Relaxed structures: MgMn2O4

In MgMn2O4, one Mn atom in 8 was replaced by Ti or Pt. All runs used one cell of 28 atoms, in which the atoms and the lattice relaxed.

MgMn2O4 (Fddd), spin-polarized, relaxed in r2SCAN:
{"group": "Fddd", "origin": 2, "cell": {"a": 8.028, "b": 8.103, "c": 9.343}, "sites": [["Mg", "8b", 0.125, 0.125, 0.625], ["Mn", "16c", 0, 0, 0], ["O", "32h", 0.012, 0.0127, 0.2463]]}

MgMn2O4 (Fddd), spin-polarized, relaxed in r2SCAN+rVV10:
{"group": "Fddd", "origin": 2, "cell": {"a": 8.008, "b": 8.095, "c": 9.288}, "sites": [["Mg", "8b", 0.125, 0.125, 0.625], ["Mn", "16c", 0, 0, 0], ["O", "32h", 0.0116, 0.0126, 0.2459]]}

Ti substituting for Mn in MgMn2O4 (Fddd), 1 in 8, spin-polarized, relaxed in r2SCAN:
28
Lattice="-2.9202 2.8983 4.5597 2.9173 -2.9151 4.5687 5.7512 5.7276 -0.0126" pbc="T T T"
Mn 5.762 4.283 1.131
O 4.473 5.716 1.095
O 1.303 0.005 1.159
Mn -0.011 1.411 1.173
Mg 2.919 -0.014 2.333
Mg 2.908 5.745 2.301
O -0.163 1.555 3.363
O 5.784 1.559 3.398
Mn 7.22 2.825 3.415
Mn 1.426 2.868 3.417
Mn 4.368 2.855 3.443
O 5.79 4.119 3.38
O 3.015 4.181 3.472
O 3.017 1.462 3.684
Mg 5.695 5.719 4.521
O 1.562 2.886 5.642
O 1.593 -0.039 5.652
Ti 2.885 1.411 5.702
Mn 2.863 4.326 5.662
O 1.549 5.732 5.676
O 4.13 5.748 5.727
O 4.208 -0.065 5.761
O 4.176 2.86 5.751
O 2.752 1.359 7.72
Mn 1.401 -0.034 7.96
O -0.015 1.263 8.005
O 5.731 4.43 8.01
Mg 2.85 2.835 9.071

Ti substituting for Mn in MgMn2O4 (Fddd), 1 in 8, spin-polarized, relaxed in PBEsol:
28
Lattice="-2.9021 2.8976 4.5643 2.9048 -2.9063 4.5716 5.6763 5.6733 -0.0042" pbc="T T T"
Mn 5.693 4.238 1.139
O 4.409 5.661 1.094
O 1.289 -0.001 1.153
Mn -0.01 1.401 1.169
O 1.28 2.823 1.213
Mg 2.888 -0.013 2.333
Mg 2.852 5.709 2.303
O 5.711 1.532 3.406
O -0.124 1.567 3.373
Mn 1.404 2.85 3.423
Mn 7.145 2.784 3.425
O 5.718 4.075 3.376
Mn 4.306 2.826 3.453
O 2.931 4.132 3.474
O 2.935 1.469 3.681
Mg 5.631 5.664 4.539
O 1.527 2.876 5.634
O 1.583 -0.067 5.67
Ti 2.856 1.397 5.709
O 4.13 2.86 5.749
Mn 2.818 4.299 5.678
O 1.518 5.701 5.694
O 4.074 5.712 5.749
O 2.778 1.324 7.737
Mn 1.407 -0.033 7.965
O 0.001 1.261 8.012
O 5.67 4.392 8.038
Mg 2.824 2.807 9.086

Ti substituting for Mn in MgMn2O4 (Fddd), 1 in 8, spin-polarized, relaxed in r2SCAN+rVV10:
28
Lattice="-2.9147 2.8937 4.5392 2.9125 -2.9107 4.5487 5.7354 5.7131 -0.0124" pbc="T T T"
O 1.303 0.003 1.149
Mn 5.747 4.271 1.126
O 4.457 5.701 1.087
Mn -0.012 1.408 1.166
Mg 2.911 -0.016 2.32
Mg 2.899 5.733 2.289
O -0.162 1.549 3.347
O 5.77 1.55 3.38
Mn 4.356 2.848 3.425
Mn 7.203 2.816 3.401
Mn 1.422 2.862 3.402
O 5.775 4.11 3.364
O 3.005 4.174 3.457
O 3.009 1.457 3.663
Mg 5.68 5.704 4.503
O 1.587 -0.041 5.63
O 1.555 2.879 5.615
Mn 2.855 4.315 5.638
O 4.201 -0.066 5.738
Ti 2.878 1.406 5.676
O 4.169 2.854 5.723
O 1.54 5.72 5.655
O 4.121 5.735 5.705
O 2.747 1.356 7.69
Mn 1.4 -0.035 7.928
O -0.014 1.263 7.973
O 5.716 4.415 7.977
Mg 2.844 2.828 9.033

Ti substituting for Mn in MgMn2O4 (Fddd), 1 in 8, spin-polarized, relaxed in HSE06:
28
Lattice="-2.9174 2.8896 4.5661 2.9138 -2.9043 4.5733 5.7639 5.7273 -0.0118" pbc="T T T"
Mn 5.772 4.285 1.133
O 4.49 5.714 1.098
O 1.299 0.011 1.161
Mn -0.011 1.41 1.175
Mg 2.92 -0.011 2.339
Mg 2.925 5.738 2.309
O -0.183 1.549 3.36
O 5.799 1.572 3.404
Mn 7.229 2.833 3.42
Mn 1.431 2.866 3.422
O 5.805 4.117 3.388
Mn 4.382 2.856 3.453
O 3.045 4.184 3.484
O 3.041 1.46 3.7
Mg 5.701 5.722 4.523
O 1.598 -0.024 5.652
Ti 2.888 1.414 5.709
O 1.577 2.88 5.659
Mn 2.874 4.322 5.669
O 1.563 5.722 5.683
O 4.137 5.746 5.734
O 4.199 -0.051 5.759
O 4.178 2.852 5.765
O 2.735 1.369 7.717
Mn 1.394 -0.028 7.964
O -0.023 1.257 8.013
O 5.736 4.439 8.017
Mg 2.856 2.84 9.078

Pt substituting for Mn in MgMn2O4 (Fddd), 1 in 8, spin-polarized, relaxed in r2SCAN:
28
Lattice="-2.8713 2.9009 4.686 2.8641 -2.8978 4.6792 5.6926 5.7558 -0.0024" pbc="T T T"
O 4.406 5.738 1.145
O 1.28 -0.026 1.15
Mn -0.007 1.391 1.189
O 1.309 2.784 1.236
Mn 5.697 4.312 1.168
Mg 2.839 5.786 2.353
O -0.003 1.593 3.51
O 2.861 1.595 3.467
O 5.697 1.587 3.486
Mn -1.442 2.884 3.53
Mn 1.415 2.884 3.512
Mn 4.272 2.885 3.494
Mn 7.129 2.863 3.507
O 2.833 4.176 3.513
O 5.704 4.163 3.466
O -0.031 4.174 3.557
Mg 5.709 0.001 4.68
Mg 5.684 5.739 4.668
O 1.522 2.984 5.788
O 4.169 2.991 5.796
Mn 2.838 4.378 5.835
O 1.526 -0.12 5.907
Pt 2.847 1.435 5.851
O 1.551 5.795 5.874
O 4.117 5.787 5.876
Mg -0.014 2.87 7.023
O -0.002 1.284 8.217
O 5.683 4.464 8.235

Pt substituting for Mn in MgMn2O4 (Fddd), 1 in 8, spin-polarized, relaxed in PBEsol:
28
Lattice="-2.8629 2.9001 4.6841 2.8555 -2.8939 4.6752 5.6383 5.714 -0.0005" pbc="T T T"
O 1.27 -0.027 1.146
O 4.359 5.69 1.14
Mn -0.014 1.375 1.186
Mn 5.647 4.276 1.168
O 1.283 2.768 1.252
Mg 2.801 5.757 2.357
O -0.013 1.594 3.511
O 2.838 1.583 3.47
O 5.649 1.57 3.484
Mn 7.075 2.829 3.506
Mn -1.44 2.879 3.529
Mn 1.397 2.869 3.511
Mn 4.233 2.86 3.493
O 2.807 4.145 3.51
O 5.658 4.123 3.456
O -0.045 4.156 3.551
Mg 5.666 -0.013 4.679
Mg 5.631 5.695 4.663
Pt 2.825 1.422 5.848
O 1.51 2.971 5.769
O 4.128 2.982 5.792
Mn 2.808 4.364 5.835
O 1.521 -0.137 5.904
O 1.523 5.766 5.876
O 4.073 5.763 5.881
Mg -0.017 2.858 7.018
O 0.001 1.275 8.212
O 5.629 4.436 8.24

Pt substituting for Mn in MgMn2O4 (Fddd), 1 in 8, spin-polarized, relaxed in r2SCAN+rVV10:
28
Lattice="-2.8671 2.8959 4.6584 2.8596 -2.8933 4.6517 5.6803 5.7426 -0.0028" pbc="T T T"
O 1.28 -0.025 1.14
O 4.393 5.725 1.135
Mn -0.009 1.389 1.182
O 1.308 2.78 1.231
Mn 5.685 4.301 1.16
Mg 2.833 5.773 2.34
O 2.856 1.59 3.445
O 5.692 4.155 3.442
O -0.004 1.587 3.487
O 5.685 1.579 3.46
Mn -1.441 2.879 3.511
Mn 1.411 2.878 3.491
Mn 4.264 2.878 3.471
Mn 7.115 2.855 3.486
O -0.033 4.166 3.537
O 2.827 4.169 3.495
Mg 5.671 5.725 4.639
Mg 5.698 0 4.652
Pt 2.841 1.431 5.817
O 1.515 2.976 5.751
O 4.164 2.983 5.759
Mn 2.832 4.367 5.8
O 1.543 5.782 5.842
O 4.11 5.774 5.845
O 1.519 -0.12 5.875
Mg -0.016 2.863 6.982
O -0.003 1.284 8.173
O 5.671 4.45 8.189

Pt substituting for Mn in MgMn2O4 (Fddd), 1 in 8, spin-polarized, relaxed in HSE06:
28
Lattice="-2.863 2.8909 4.6954 2.8559 -2.8872 4.6882 5.692 5.7509 -0.0019" pbc="T T T"
O 4.412 5.734 1.149
O 1.275 -0.024 1.152
Mn -0.004 1.392 1.191
O 1.306 2.786 1.233
Mn 5.694 4.31 1.17
Mg 2.842 5.775 2.356
O -0.001 1.593 3.514
O 2.857 1.599 3.486
O 5.692 1.595 3.494
Mn -1.437 2.875 3.533
Mn 1.417 2.88 3.519
Mn 4.271 2.885 3.505
Mn 7.122 2.867 3.514
O 2.835 4.168 3.524
O 5.7 4.159 3.475
O -0.023 4.162 3.552
Mg 5.702 0.004 4.688
Mg 5.684 5.736 4.68
O 1.528 2.975 5.805
O 4.159 2.981 5.809
Mn 2.838 4.368 5.847
O 1.531 -0.108 5.917
Pt 2.845 1.437 5.863
O 1.559 5.784 5.887
O 4.114 5.778 5.887
Mg -0.012 2.869 7.039
O -0.002 1.279 8.233
O 5.682 4.465 8.249
